Relaxed structures: GeN2

The amount of As in GeN2 was varied, by putting it in place of one N atom in cells of 24 and 12 atoms. In each cell the atoms and the lattice relaxed.

GeN2 (Pa-3), relaxed in MS0 (VASP):
{"group": "Pa-3", "cell": {"a": 4.669}, "sites": [["Ge", "4a", 0, 0, 0], ["N", "8c", 0.0907, 0.5907, 0.9093]]}

As substituting for N in GeN2 (Pa-3), 6.25% As, relaxed in HSE06 (VASP):
{"group": "R3", "cell": {"a": 6.767, "c": 16.53}, "sites": [["As", "3a", 0, 0, 0.7976], ["Ge", "3a", 0, 0, 0.4996], ["Ge", "3a", 0, 0, 0.999], ["Ge", "9b", 0.1676, 0.3368, 0.3323], ["Ge", "9b", 0.1792, 0.8207, 0.836], ["N", "3a", 0, 0, 0.2094], ["N", "3a", 0, 0, 0.2967], ["N", "3a", 0, 0, 0.6905], ["N", "9b", 0.0449, 0.7734, 0.5694], ["N", "9b", 0.0496, 0.7774, 0.0674], ["N", "9b", 0.1082, 0.3876, 0.5996], ["N", "9b", 0.1105, 0.3913, 0.0977]]}

As substituting for N in GeN2 (Pa-3), 6.25% As, relaxed in PBEsol (Quantum ESPRESSO):
{"group": "R3", "cell": {"a": 6.815, "c": 16.634}, "sites": [["As", "3a", 0, 0, 0.7977], ["Ge", "3a", 0, 0, 0.4996], ["Ge", "3a", 0, 0, 0.9988], ["Ge", "9b", 0.1677, 0.3369, 0.3323], ["Ge", "9b", 0.179, 0.3588, 0.8361], ["N", "3a", 0, 0, 0.2101], ["N", "3a", 0, 0, 0.2967], ["N", "3a", 0, 0, 0.6898], ["N", "9b", 0.0463, 0.7737, 0.5695], ["N", "9b", 0.0504, 0.7779, 0.0677], ["N", "9b", 0.1091, 0.3871, 0.5992], ["N", "9b", 0.111, 0.3902, 0.0976]]}

As substituting for N in GeN2 (Pa-3), 6.25% As, relaxed in r2SCAN (VASP):
{"group": "R3", "cell": {"a": 6.806, "c": 16.634}, "sites": [["As", "3a", 0, 0, 0.7975], ["Ge", "3a", 0, 0, 0.4995], ["Ge", "3a", 0, 0, 0.9991], ["Ge", "9b", 0.1677, 0.3368, 0.3322], ["Ge", "9b", 0.1789, 0.358, 0.8361], ["N", "3a", 0, 0, 0.2092], ["N", "3a", 0, 0, 0.2968], ["N", "3a", 0, 0, 0.6906], ["N", "9b", 0.0444, 0.7731, 0.5694], ["N", "9b", 0.0491, 0.7772, 0.0674], ["N", "9b", 0.1078, 0.3878, 0.5996], ["N", "9b", 0.1103, 0.3913, 0.0977]]}

As substituting for N in GeN2 (Pa-3), 6.25% As, relaxed in MS0 (VASP):
{"group": "R3", "cell": {"a": 6.796, "c": 16.621}, "sites": [["As", "3a", 0, 0, 0.7981], ["Ge", "3a", 0, 0, 0.4989], ["Ge", "3a", 0, 0, 0.9994], ["Ge", "9b", 0.169, 0.3381, 0.3317], ["Ge", "9b", 0.1786, 0.8201, 0.8361], ["N", "3a", 0, 0, 0.2084], ["N", "3a", 0, 0, 0.297], ["N", "3a", 0, 0, 0.6907], ["N", "9b", 0.0428, 0.7727, 0.5694], ["N", "9b", 0.0484, 0.7771, 0.0673], ["N", "9b", 0.1071, 0.3881, 0.6], ["N", "9b", 0.1097, 0.3922, 0.0979]]}

As substituting for N in GeN2 (Pa-3), 6.25% As, relaxed in LDA (SIESTA):
{"group": "R3", "cell": {"a": 6.803, "c": 16.602}, "sites": [["As", "3a", 0, 0, 0.7976], ["Ge", "3a", 0, 0, 0.4995], ["Ge", "3a", 0, 0, 0.999], ["Ge", "9b", 0.1674, 0.3367, 0.3323], ["Ge", "9b", 0.1787, 0.3585, 0.8361], ["N", "3a", 0, 0, 0.2102], ["N", "3a", 0, 0, 0.2969], ["N", "3a", 0, 0, 0.69], ["N", "9b", 0.0462, 0.7735, 0.5693], ["N", "9b", 0.05, 0.7775, 0.0677], ["N", "9b", 0.1088, 0.3874, 0.5992], ["N", "9b", 0.1108, 0.3903, 0.0976]]}

As substituting for N in GeN2 (Pa-3), 12.5% As, relaxed in HSE06 (VASP):
{"group": "R3", "cell": {"a": 6.967, "c": 8.455}, "sites": [["As", "3a", 0, 0, 0.3893], ["Ge", "3a", 0, 0, 0.0011], ["Ge", "9b", 0.1795, 0.8136, 0.3395], ["N", "3a", 0, 0, 0.6053], ["N", "9b", 0.0457, 0.2674, 0.862], ["N", "9b", 0.112, 0.7287, 0.7999]]}

As substituting for N in GeN2 (Pa-3), 12.5% As, relaxed in PBEsol (Quantum ESPRESSO):
{"group": "R3", "cell": {"a": 7.026, "c": 8.5}, "sites": [["As", "3a", 0, 0, 0.3883], ["Ge", "3a", 0, 0, 0.0016], ["Ge", "9b", 0.1794, 0.8134, 0.3385], ["N", "3a", 0, 0, 0.6063], ["N", "9b", 0.0471, 0.2687, 0.8617], ["N", "9b", 0.1126, 0.7308, 0.801]]}

As substituting for N in GeN2 (Pa-3), 12.5% As, relaxed in r2SCAN (VASP):
{"group": "R3", "cell": {"a": 7.009, "c": 8.512}, "sites": [["As", "3a", 0, 0, 0.3906], ["Ge", "3a", 0, 0, 0.0009], ["Ge", "9b", 0.1791, 0.8141, 0.3389], ["N", "3a", 0, 0, 0.606], ["N", "9b", 0.0454, 0.2676, 0.8619], ["N", "9b", 0.1115, 0.7285, 0.8001]]}

As substituting for N in GeN2 (Pa-3), 12.5% As, relaxed in MS0 (VASP):
{"group": "R3", "cell": {"a": 7.0, "c": 8.498}, "sites": [["As", "3a", 0, 0, 0.3897], ["Ge", "3a", 0, 0, 0.001], ["Ge", "9b", 0.1753, 0.8099, 0.338], ["N", "3a", 0, 0, 0.6066], ["N", "9b", 0.0428, 0.2662, 0.8623], ["N", "9b", 0.1109, 0.7283, 0.8006]]}

As substituting for N in GeN2 (Pa-3), 12.5% As, relaxed in LDA (SIESTA):
{"group": "R3", "cell": {"a": 7.016, "c": 8.485}, "sites": [["As", "3a", 0, 0, 0.3886], ["Ge", "3a", 0, 0, 0.0008], ["Ge", "9b", 0.1788, 0.8133, 0.3382], ["N", "3a", 0, 0, 0.6058], ["N", "9b", 0.047, 0.2691, 0.862], ["N", "9b", 0.112, 0.7299, 0.8015]]}
